Relaxed structures: MgZnO2

One point defect at a time was put into MgZnO2: O vacancy (site 2 of 2); Zn vacancy; Mg interstitial. The perfect cell has 32 atoms. Its lattice was held, and the atoms relaxed.

A neutral O vacancy (site 2 of 2) in MgZnO2 (Cmmm), 32-atom cell, relaxed in PBEsol:
{"group": "Imm2", "cell": {"a": 7.741, "b": 13.095, "c": 7.802}, "sites": [["Mg", "4d", 0, 0.1229, 0.8201], ["Mg", "4d", 0, 0.1244, 0.1829], ["Mg", "4d", 0, 0.3742, 0.8117], ["Mg", "4d", 0, 0.3755, 0.1801], ["O", "2a", 0, 0, 0.3169], ["O", "2a", 0, 0, 0.6818], ["O", "2b", 0, 0.5, 0.3155], ["O", "4d", 0, 0.2477, 0.6832], ["O", "4d", 0, 0.2504, 0.3145], ["O", "8e", 0.1809, 0.3749, 0.9945], ["O", "8e", 0.1852, 0.1223, 0.0024], ["Zn", "4c", 0.1633, 0.5, 0.5196], ["Zn", "4c", 0.1808, 0, 0.4988], ["Zn", "8e", 0.181, 0.2508, 0.4981]]}

A neutral Zn vacancy in MgZnO2 (Cmmm), 32-atom cell, spin-polarized, relaxed in PBEsol:
{"group": "Imm2", "cell": {"a": 7.802, "b": 13.095, "c": 7.741}, "sites": [["Mg", "8e", 0.182, 0.3724, 0.0015], ["Mg", "8e", 0.1843, 0.1233, 0.9951], ["O", "4c", 0.1803, 0.5, 0.4979], ["O", "4c", 0.2056, 0, 0.5391], ["O", "4d", 0, 0.1242, 0.8129], ["O", "4d", 0, 0.1368, 0.1676], ["O", "4d", 0, 0.3723, 0.1852], ["O", "4d", 0, 0.3749, 0.8189], ["O", "8e", 0.1818, 0.2515, 0.4989], ["Zn", "2a", 0, 0, 0.6618], ["Zn", "2b", 0, 0.5, 0.3139], ["Zn", "2b", 0, 0.5, 0.6799], ["Zn", "4d", 0, 0.2474, 0.3192], ["Zn", "4d", 0, 0.2504, 0.6807]]}

A neutral Mg interstitial in MgZnO2 (Cmmm), 32-atom cell, relaxed in PBEsol:
33
Lattice="-7.7409 0 0 0 -7.8022 0 3.8705 3.9011 6.5476" pbc="T T T"
Zn -1.387 -3.961 0.239
O -0.011 -2.468 0.219
O -3.831 -1.424 0.2
Zn -2.469 0.079 0.214
O -6.116 0.34 1.524
Mg 0.248 -6.104 1.596
Mg -4.27 -5.645 1.59
O -5.445 -4.079 1.582
Mg -3.929 -2.749 1.652
Mg 0.235 -1.174 1.665
O -2.56 -4.33 1.772
O -1.312 0.306 1.815
O -0.142 -5.124 3.295
Zn 1.333 -3.69 3.295
Zn -1.479 -3.371 3.295
O 1.09 -1.792 3.295
O -3.834 -1.696 3.295
Zn -2.013 -1.005 3.295
Zn -5.192 -0.269 3.295
O -3.904 1.3 3.295
Mg -2.018 1.795 3.295
O -2.56 -4.33 4.818
O -1.312 0.306 4.775
Mg -3.929 -2.749 4.937
Mg 0.235 -1.174 4.925
O 2.296 -4.079 5.008
Mg 0.248 1.698 4.994
Mg -4.27 2.157 5
O 1.625 0.34 5.066
Zn -1.387 -3.961 6.351
O -0.011 -2.468 6.371
O -3.831 -1.424 6.39
Zn -2.469 0.079 6.375
